Relaxed structures: MnNiTe2

Films of MnNiTe2 with (10-10) faces were cut to different thicknesses. Each has the bulk's composition, and bare surfaces. The in-plane lattice was held at the bulk's, and all atoms relaxed.

MnNiTe2 (P-3m1), spin-polarized, relaxed in PBEsol (GPAW):
{"group": "P-3m1", "cell": {"a": 3.969, "c": 5.549}, "sites": [["Mn", "1b", 0, 0, 0.5], ["Ni", "1a", 0, 0, 0], ["Te", "2d", "1/3", "2/3", 0.7628]]}

The (10-10) surface of MnNiTe2 (P-3m1), 3.5 Å film, spin-polarized, relaxed in PBEsol (GPAW):
4
Lattice="3.9686 0 0 0 5.5493 0 0 0 15.3109" pbc="T T F"
Te 0 4.334 6.548
Ni 1.984 0 7.655
Mn 1.984 2.775 7.655
Te 0 1.215 8.763

The (10-10) surface of MnNiTe2 (P-3m1), 6.9 Å film, spin-polarized, relaxed in PBEsol (GPAW):
8
Lattice="3.9686 0 0 0 5.5493 0 0 0 18.7773" pbc="T T F"
Te 0 4.299 6.526
Mn 1.984 2.884 7.739
Ni 1.984 5.455 7.849
Te 0 1.309 8.674
Te 1.984 4.24 10.104
Ni 0 0.094 10.928
Mn 0 2.665 11.038
Te 1.984 1.251 12.252

The (10-10) surface of MnNiTe2 (P-3m1), 10.4 Å film, spin-polarized, relaxed in PBEsol (GPAW):
12
Lattice="3.9686 0 0 0 5.5493 0 0 0 22.2437" pbc="T T F"
Te 0 4.372 6.526
Mn 1.984 2.894 7.687
Ni 1.984 5.52 7.847
Te 0 1.348 8.77
Te 1.984 4.239 10.048
Ni 0 0 11.122
Mn 0 2.775 11.122
Te 1.984 1.311 12.195
Te 0 4.201 13.474
Ni 1.984 0.029 14.397
Mn 1.984 2.656 14.556
Te 0 1.177 15.718

The (10-10) surface of MnNiTe2 (P-3m1), 13.9 Å film, spin-polarized, relaxed in PBEsol (GPAW):
16
Lattice="3.9686 0 0 0 5.5493 0 0 0 25.7101" pbc="T T F"
Te 0 4.378 6.534
Mn 1.984 2.905 7.711
Ni 1.984 5.53 7.858
Te 0 1.352 8.787
Te 1.984 4.261 10.068
Ni 0 0.043 11.134
Mn 0 2.783 11.11
Te 1.984 1.339 12.278
Te 0 4.211 13.432
Mn 1.984 2.767 14.6
Ni 1.984 5.507 14.576
Te 0 1.288 15.642
Te 1.984 4.198 16.923
Ni 0 0.02 17.852
Mn 0 2.644 17.999
Te 1.984 1.171 19.176
